Relaxed structures: Ti2Mo

In Ti2Mo, every Ti atom was replaced by Zr, Hf or Ta. Each began in the structure of Ti2Mo, and the atoms and the lattice relaxed within its symmetry.

Ti2Mo (C2/m), relaxed in r2SCAN (our DFT code):
{"group": "C2/m", "cell": {"a": 4.539, "b": 4.56, "c": 5.11, "beta": 111.6}, "sites": [["Mo", "2a", 0, 0, 0], ["Ti", "4i", 0.1672, 0.5, 0.3059]]}

Ti2Mo (C2/m), relaxed in PBEsol (our DFT code):
{"group": "C2/m", "cell": {"a": 4.495, "b": 4.508, "c": 5.064, "beta": 111.87}, "sites": [["Mo", "2a", 0, 0, 0], ["Ti", "4i", 0.1678, 0.5, 0.3087]]}

Ti2Mo (C2/m), relaxed in vdW-DF-cx (VASP):
{"group": "C2/m", "cell": {"a": 4.505, "b": 4.512, "c": 5.064, "beta": 111.91}, "sites": [["Mo", "2a", 0, 0, 0], ["Ti", "4i", 0.168, 0.5, 0.3097]]}

Ti2Mo (C2/m), relaxed in LDA (SIESTA):
{"group": "C2/m", "cell": {"a": 4.461, "b": 4.471, "c": 5.018, "beta": 111.87}, "sites": [["Mo", "2a", 0, 0, 0], ["Ti", "4i", 0.168, 0.5, 0.3108]]}

Zr2Mo (C2/m), relaxed in r2SCAN (our DFT code):
{"group": "C2/m", "cell": {"a": 4.85, "b": 4.776, "c": 5.627, "beta": 111.29}, "sites": [["Mo", "2a", 0, 0, 0], ["Zr", "4i", 0.1637, 0.5, 0.2985]]}

Zr2Mo (C2/m), relaxed in PBEsol (our DFT code):
{"group": "C2/m", "cell": {"a": 4.776, "b": 4.716, "c": 5.551, "beta": 111.27}, "sites": [["Mo", "2a", 0, 0, 0], ["Zr", "4i", 0.164, 0.5, 0.3022]]}

Zr2Mo (C2/m), relaxed in vdW-DF-cx (VASP):
{"group": "C2/m", "cell": {"a": 4.788, "b": 4.724, "c": 5.558, "beta": 111.37}, "sites": [["Mo", "2a", 0, 0, 0], ["Zr", "4i", 0.1641, 0.5, 0.3027]]}

Hf2Mo (C2/m), relaxed in r2SCAN (our DFT code):
{"group": "C2/m", "cell": {"a": 4.776, "b": 4.777, "c": 5.728, "beta": 114.58}, "sites": [["Hf", "4i", 0.1476, 0.5, 0.2946], ["Mo", "2a", 0, 0, 0]]}

Hf2Mo (started in C2/m), relaxed in PBEsol (our DFT code) (doubtful: it relaxed to a cell whose proportions differ from the given one's by over 8%):
{"group": "I4/mmm", "cell": {"a": 3.34, "c": 10.285}, "sites": [["Hf", "4e", 0, 0, 0.3507], ["Mo", "2a", 0, 0, 0]]}

Hf2Mo (C2/m), relaxed in vdW-DF-cx (VASP):
{"group": "C2/m", "cell": {"a": 4.73, "b": 4.728, "c": 5.656, "beta": 114.7}, "sites": [["Hf", "4i", 0.1494, 0.5, 0.2988], ["Mo", "2a", 0, 0, 0]]}

Ta2Mo (C2/m), relaxed in r2SCAN (our DFT code):
{"group": "C2/m", "cell": {"a": 4.565, "b": 4.568, "c": 5.42, "beta": 114.79}, "sites": [["Mo", "2a", 0, 0, 0], ["Ta", "4i", 0.1594, 0.5, 0.3182]]}

Ta2Mo (started in C2/m), relaxed in PBEsol (our DFT code) (doubtful: it relaxed to a cell whose proportions differ from the given one's by over 8%):
{"group": "I4/mmm", "cell": {"a": 3.209, "c": 9.76}, "sites": [["Mo", "2a", 0, 0, 0], ["Ta", "4e", 0, 0, 0.3401]]}

Ta2Mo (C2/m), relaxed in vdW-DF-cx (VASP):
{"group": "C2/m", "cell": {"a": 4.545, "b": 4.547, "c": 5.389, "beta": 114.88}, "sites": [["Mo", "2a", 0, 0, 0], ["Ta", "4i", 0.16, 0.5, 0.3199]]}

Ta2Mo (C2/m), relaxed in LDA (SIESTA):
{"group": "C2/m", "cell": {"a": 4.502, "b": 4.503, "c": 5.332, "beta": 114.88}, "sites": [["Mo", "2a", 0, 0, 0], ["Ta", "4i", 0.1608, 0.5, 0.3214]]}

Zr2Mo (C2/m), held on the lattice of Ti2Mo, relaxed in r2SCAN (our DFT code):
{"group": "C2/m", "cell": {"a": 4.539, "b": 4.56, "c": 5.11, "beta": 111.6}, "sites": [["Mo", "2a", 0, 0, 0], ["Zr", "4i", 0.1628, 0.5, 0.3143]]}

Zr2Mo (C2/m), held on the lattice of Ti2Mo, relaxed in PBEsol (our DFT code):
{"group": "C2/m", "cell": {"a": 4.495, "b": 4.508, "c": 5.064, "beta": 111.87}, "sites": [["Mo", "2a", 0, 0, 0], ["Zr", "4i", 0.1621, 0.5, 0.317]]}

Zr2Mo (C2/m), held on the lattice of Ti2Mo, relaxed in vdW-DF-cx (VASP):
{"group": "C2/m", "cell": {"a": 4.506, "b": 4.512, "c": 5.064, "beta": 111.91}, "sites": [["Mo", "2a", 0, 0, 0], ["Zr", "4i", 0.1622, 0.5, 0.3173]]}
